Relaxed structures: CuInSe2

In CuInSe2, one In atom in 8 was replaced by Ti, Ga or Ge. All runs used one cell of 32 atoms, in which the atoms and the lattice relaxed.

Ti substituting for In in CuInSe2 (I-42d), 1 in 8, spin-polarized, relaxed in PBEsol (GPAW):
{"group": "I-4", "cell": {"a": 8.131, "c": 23.113}, "sites": [["Cu", "4e", 0, 0, 0.2485], ["Cu", "4f", 0, 0.5, 0.0009], ["Cu", "8g", 0.2455, 0.7538, 0.3762], ["In", "2a", 0, 0, 0], ["In", "2c", 0, 0.5, 0.25], ["In", "2d", 0, 0.5, 0.75], ["In", "8g", 0.2489, 0.2507, 0.3757], ["Se", "8g", 0.0146, 0.7469, 0.4412], ["Se", "8g", 0.015, 0.2322, 0.6879], ["Se", "8g", 0.0172, 0.7332, 0.9378], ["Se", "8g", 0.0193, 0.2356, 0.1862], ["Ti", "2b", 0, 0, 0.5]]}

Ge substituting for In in CuInSe2 (I-42d), 1 in 8, relaxed in PBEsol (GPAW):
{"group": "I-4", "cell": {"a": 8.153, "c": 23.118}, "sites": [["Cu", "4e", 0, 0, 0.249], ["Cu", "4f", 0, 0.5, 0.5004], ["Cu", "8g", 0.2446, 0.7524, 0.3761], ["Ge", "2b", 0, 0, 0.5], ["In", "2a", 0, 0, 0], ["In", "2c", 0, 0.5, 0.25], ["In", "2d", 0, 0.5, 0.75], ["In", "8g", 0.2491, 0.2508, 0.3752], ["Se", "8g", 0.0146, 0.7356, 0.4397], ["Se", "8g", 0.0153, 0.2328, 0.6876], ["Se", "8g", 0.0166, 0.7347, 0.9371], ["Se", "8g", 0.0183, 0.2349, 0.1869]]}
